Crystal record: Ga2SnS (I-42d)

Ga2SnS was built from Ga2SnTe (I-42d) by replacing Te by S.

Method
Structure relaxed by HSE06 in our DFT code. Also run on that structure: G0W0@HSE06 (VASP). Relaxed separately: r2SCAN (our DFT code) and r2SCAN+SOC (our DFT code).

Computing times, on virtual CPUs of a shared AMD EPYC server
Method | k-points | One run
HSE06 (our DFT code) | 5×5×5 | 76 s on 4 CPUs
r2SCAN (our DFT code) | 5×5×5 | 51 s on 1 CPU
r2SCAN+SOC (our DFT code) | 5×5×5 | 90 s on 1 CPU
TM (VASP) | 5×5×5 | not given
HSEsol+SOC (our DFT code) | 3×3×3 | 3.2 min on 4 CPUs
G0W0@HSE06 (VASP) | 3×3×3 | not given
evGW@r2SCAN (VASP) | 3×3×3 | not given
One run is the wall time to compute the 8-atom cell from scratch, at fixed geometry with those k-points, plus any analysis of its bands, orbitals and charges, which differs between methods. Semilocal runs correct the energies, forces and stresses of HSEsol+SOC (our DFT code) for a coarse k-mesh, and a single run's time leaves them out.

The G0W0@HSE06 gap is rough, as its basis and k-mesh aren't fully converged. The formation energy's elemental references include the S8 molecule.

Structure
The crystal is tetragonal (I-42d). Its primitive cell in extended XYZ format, in Å:
8
Lattice="-2.9196 2.9196 5.9056 2.9196 -2.9196 5.9056 2.9196 2.9196 -5.9056" pbc="T T T"
Ga 1.46 1.34 4.429
Ga 4.26 1.46 1.476
Ga 1.46 1.579 -1.476
Ga -1.34 1.46 7.382
Sn 0 2.92 2.953
Sn 0 0 0
S 2.92 0 2.953
S 0 0 5.906

Stability
At 0 K, HSE06 finds no imaginary vibration at the zone centre.

Properties
Property | HSE06 | G0W0@HSE06 | r2SCAN | r2SCAN+SOC
Band gap (eV) | 0.76 | 1.05 | 0.49 | 0.44
Formation energy (eV/atom) | −0.265 | n/a | −0.286 | −0.286
Volume per atom (Å³) | 25.17 | n/a | 25.00 | 24.99
Harmonic-mean electron mass (m_e) | n/a | n/a | 0.050 | 0.050
Harmonic-mean hole mass (m_e) | n/a | n/a | 0.13 | 0.51

evGW@r2SCAN tends to overestimate gaps. The self-consistent evGW@r2SCAN in the program VASP gives a band gap of 1.01 eV. LDA in the program Quantum ESPRESSO disagrees on the band gap, giving 0.00 eV. PBEsol in our DFT code disagrees on the band gap, giving 0.10 eV.